Relaxed structures: AgAlO2

Shear strain was applied to AgAlO2 between [0001] and [11-20]. The strain is the decrease of the right angle between them, in hundredths of a radian. Only the atoms relaxed in the strained cells.

AgAlO2 (P63/mmc), relaxed in SOGGA11 (VASP):
{"group": "P6_3/mmc", "cell": {"a": 2.895, "c": 12.374}, "sites": [["Ag", "2c", "1/3", "2/3", 0.25], ["Al", "2a", 0, 0, 0], ["O", "4f", "1/3", "2/3", 0.0777]]}

AgAlO2 (P63/mmc), +2.25% shear strain between [0001] and [11-20], relaxed in HSE06 (VASP):
{"group": "C2/c", "cell": {"a": 2.889, "b": 5.003, "c": 12.219, "beta": 91.29}, "sites": [["Ag", "4e", 0, 0.3333, 0.75], ["Al", "4a", 0, 0, 0], ["O", "8f", 0.0071, 0.3333, 0.578]]}

AgAlO2 (P63/mmc), +2.25% shear strain between [0001] and [11-20], relaxed in PBEsol (GPAW):
{"group": "C2/c", "cell": {"a": 2.89, "b": 5.005, "c": 12.209, "beta": 91.29}, "sites": [["Ag", "4e", 0, 0.3333, 0.75], ["Al", "4a", 0, 0, 0], ["O", "8f", 0.0071, 0.3333, 0.5788]]}

AgAlO2 (P63/mmc), +2.25% shear strain between [0001] and [11-20], relaxed in r2SCAN (VASP):
{"group": "C2/c", "cell": {"a": 2.88, "b": 4.987, "c": 12.253, "beta": 91.29}, "sites": [["Ag", "4e", 0, 0.3332, 0.75], ["Al", "4a", 0, 0, 0], ["O", "8f", 0.0072, 0.3333, 0.5778]]}

AgAlO2 (P63/mmc), +2.25% shear strain between [0001] and [11-20], relaxed in SOGGA11 (VASP):
{"group": "C2/c", "cell": {"a": 2.895, "b": 5.013, "c": 12.375, "beta": 91.29}, "sites": [["Ag", "4e", 0, 0.3332, 0.75], ["Al", "4a", 0, 0, 0], ["O", "8f", 0.0075, 0.3333, 0.5777]]}

AgAlO2 (P63/mmc), +4.5% shear strain between [0001] and [11-20], relaxed in HSE06 (VASP):
{"group": "C2/c", "cell": {"a": 2.889, "b": 5.003, "c": 12.222, "beta": 92.58}, "sites": [["Ag", "4e", 0, 0.333, 0.75], ["Al", "4a", 0, 0, 0], ["O", "8f", 0.0143, 0.3333, 0.5781]]}

AgAlO2 (P63/mmc), +4.5% shear strain between [0001] and [11-20], relaxed in PBEsol (GPAW):
{"group": "C2/c", "cell": {"a": 2.89, "b": 5.005, "c": 12.212, "beta": 92.58}, "sites": [["Ag", "4e", 0, 0.3331, 0.75], ["Al", "4a", 0, 0, 0], ["O", "8f", 0.0142, 0.3333, 0.5788]]}

AgAlO2 (P63/mmc), +4.5% shear strain between [0001] and [11-20], relaxed in r2SCAN (VASP):
{"group": "C2/c", "cell": {"a": 2.88, "b": 4.987, "c": 12.256, "beta": 92.58}, "sites": [["Ag", "4e", 0, 0.333, 0.75], ["Al", "4a", 0, 0, 0], ["O", "8f", 0.0143, 0.3333, 0.5779]]}

AgAlO2 (P63/mmc), +4.5% shear strain between [0001] and [11-20], relaxed in SOGGA11 (VASP):
{"group": "C2/c", "cell": {"a": 2.895, "b": 5.013, "c": 12.377, "beta": 92.58}, "sites": [["Ag", "4e", 0, 0.333, 0.75], ["Al", "4a", 0, 0, 0], ["O", "8f", 0.0149, 0.3333, 0.5778]]}

AgAlO2 (P63/mmc), +6.75% shear strain between [0001] and [11-20], relaxed in HSE06 (VASP):
{"group": "C2/c", "cell": {"a": 2.89, "b": 5.003, "c": 12.225, "beta": 93.87}, "sites": [["Ag", "4e", 0, 0.3326, 0.75], ["Al", "4a", 0, 0, 0], ["O", "8f", 0.0214, 0.3332, 0.5782]]}

AgAlO2 (P63/mmc), +6.75% shear strain between [0001] and [11-20], relaxed in PBEsol (GPAW):
{"group": "C2/c", "cell": {"a": 2.891, "b": 5.005, "c": 12.216, "beta": 93.87}, "sites": [["Ag", "4e", 0, 0.3328, 0.75], ["Al", "4a", 0, 0, 0], ["O", "8f", 0.0213, 0.3333, 0.5789]]}

AgAlO2 (P63/mmc), +6.75% shear strain between [0001] and [11-20], relaxed in r2SCAN (VASP):
{"group": "C2/c", "cell": {"a": 2.881, "b": 4.987, "c": 12.259, "beta": 93.87}, "sites": [["Ag", "4e", 0, 0.3326, 0.75], ["Al", "4a", 0, 0, 0], ["O", "8f", 0.0215, 0.3332, 0.578]]}

AgAlO2 (P63/mmc), +6.75% shear strain between [0001] and [11-20], relaxed in SOGGA11 (VASP):
{"group": "C2/c", "cell": {"a": 2.896, "b": 5.013, "c": 12.381, "beta": 93.87}, "sites": [["Ag", "4e", 0, 0.3325, 0.75], ["Al", "4a", 0, 0, 0], ["O", "8f", 0.0223, 0.3333, 0.5779]]}
